Pd4Ni3Ga (I4/mmm)

Pd4Ni3Ga was built from Pt4Ni3Ga (I4/mmm) by replacing Pt by Pd.

How was it computed?
The geometry is from PBEsol (VASP, 450 eV cutoff) under symmetry constraints. Values from the machine-learned potential MACE-MPA-0 follow a separate relaxation.

Computing times, on virtual CPUs of a shared Intel Xeon server
Method | k-points | One run
PBEsol (VASP) | 10×10×10 | not given
r2SCAN (VASP) | 10×10×10 | not given
MS-PBEl (VASP) | 10×10×10 | not given
MACE-MPA-0 | n/a | under 1 s on 1 CPU
PBEsol+DMFT (w2dynamics) | 10×10×10 | 24 min on 8 CPUs
One run is the wall time to compute the 8-atom cell from scratch, at fixed geometry with those k-points, plus any analysis of its bands, orbitals and charges, which differs between methods. DMFT's k-points and times are for primitive cells, which can have fewer atoms, and one run covers its bands and all the iterations of its loop.

The anisotropy is the energy with the spins across an axis, as a mean over such directions, less that with them along it. Here that axis is the crystal's main axis of symmetry. It is the spin-orbit part alone, with no dipolar or shape energy, for a perfectly ordered crystal at 0 K, from the magnetic force theorem on a finer k-mesh than the one listed (in the first method, 17×17×17). In tests on 17 metals, PBEsol gave the measured sign for 16, but came within a factor of two for only 10. Bulk Pd4Ni3Ga was computed with parallel spins. At its relaxed geometry under PBEsol, one antiparallel start ends about 25 meV per magnetic atom higher, and no other order was tried.

What does the calculation predict?
Property | PBEsol | MACE-MPA-0
Formation energy (eV/atom) | −0.188 | −0.180
Spin moment per atom (μB) | 0.31 | n/a
Volume per atom (Å³) | 12.93 | 13.60
Magnetocrystalline anisotropy (positive for an easy axis), in meV/atom | 0.003 | n/a

It has no band gap in PBEsol, and the states at the Fermi level are mainly Ni d and Pd d. Dynamical mean-field theory (PBEsol+DMFT in w2dynamics; U = 8.5 eV and J = 0.93 eV on Ni d; U = 5.1 eV and J = 0.7 eV on Pd d) describes the paramagnet at 600 K. Such results depend on U and J. The paramagnet is a Fermi liquid. It has a mass enhancement of 3.1 and no large unscreened d moment.

What is known of its stability?
At 0 K, MACE-MPA-0 finds it unstable, with imaginary vibration in a supercell of 32 atoms (down to 27i cm⁻¹).

Where are the atoms?
{"space_group": "I4/mmm (No. 139)", "abc_angstrom": [3.841, 3.841, 14.02], "angles": [90, 90, 90], "sites": [["Ni", "2a", 0, 0, 0], ["Ni", "4e", 0, 0, 0.2495], ["Ga", "2b", 0, 0, 0.5], ["Pd", "8g", 0, 0.5, 0.1257]]}